Relaxed structures: LaI2

In LaI2, every La atom was replaced by Sb or Bi. Each began in the structure of LaI2, and the atoms and the lattice relaxed within its symmetry.

LaI2 (I4/mmm), relaxed in PBE+D3(BJ) (VASP):
{"group": "I4/mmm", "cell": {"a": 3.901, "c": 13.693}, "sites": [["I", "4e", 0, 0, 0.3626], ["La", "2a", 0, 0, 0]]}

LaI2 (I4/mmm), relaxed in PBE+D3 (Quantum ESPRESSO):
{"group": "I4/mmm", "cell": {"a": 3.925, "c": 13.961}, "sites": [["I", "4e", 0, 0, 0.3646], ["La", "2a", 0, 0, 0]]}

LaI2 (I4/mmm), relaxed in r2SCAN+D3(BJ) (VASP):
{"group": "I4/mmm", "cell": {"a": 3.934, "c": 14.058}, "sites": [["I", "4e", 0, 0, 0.3653], ["La", "2a", 0, 0, 0]]}

LaI2 (I4/mmm), relaxed in vdW-DF-cx (SIESTA):
{"group": "I4/mmm", "cell": {"a": 3.911, "c": 13.51}, "sites": [["I", "4e", 0, 0, 0.3596], ["La", "2a", 0, 0, 0]]}

SbI2 (I4/mmm), unstable to distortion according to a learned potential, relaxed in PBE+D3(BJ) (VASP):
{"group": "I4/mmm", "cell": {"a": 3.74, "c": 13.829}, "sites": [["I", "4e", 0, 0, 0.358], ["Sb", "2a", 0, 0, 0]]}

SbI2 (I4/mmm), unstable to distortion according to a learned potential, relaxed in PBE+D3 (Quantum ESPRESSO):
{"group": "I4/mmm", "cell": {"a": 3.782, "c": 14.24}, "sites": [["I", "4e", 0, 0, 0.3613], ["Sb", "2a", 0, 0, 0]]}

SbI2 (I4/mmm), unstable to distortion according to a learned potential, relaxed in vdW-DF-cx (SIESTA):
{"group": "I4/mmm", "cell": {"a": 3.785, "c": 13.395}, "sites": [["I", "4e", 0, 0, 0.3526], ["Sb", "2a", 0, 0, 0]]}

BiI2 (I4/mmm), unstable to distortion according to a learned potential, relaxed in PBE+D3(BJ) (VASP):
{"group": "I4/mmm", "cell": {"a": 3.811, "c": 13.9}, "sites": [["Bi", "2a", 0, 0, 0], ["I", "4e", 0, 0, 0.3557]]}

BiI2 (I4/mmm), unstable to distortion according to a learned potential, relaxed in PBE+D3 (Quantum ESPRESSO):
{"group": "I4/mmm", "cell": {"a": 3.852, "c": 14.269}, "sites": [["Bi", "2a", 0, 0, 0], ["I", "4e", 0, 0, 0.3589]]}

BiI2 (I4/mmm), unstable to distortion according to a learned potential, relaxed in r2SCAN+D3(BJ) (VASP):
{"group": "I4/mmm", "cell": {"a": 3.829, "c": 14.232}, "sites": [["Bi", "2a", 0, 0, 0], ["I", "4e", 0, 0, 0.3595]]}

BiI2 (I4/mmm), unstable to distortion according to a learned potential, relaxed in vdW-DF-cx (SIESTA):
{"group": "I4/mmm", "cell": {"a": 3.838, "c": 13.498}, "sites": [["Bi", "2a", 0, 0, 0], ["I", "4e", 0, 0, 0.3512]]}
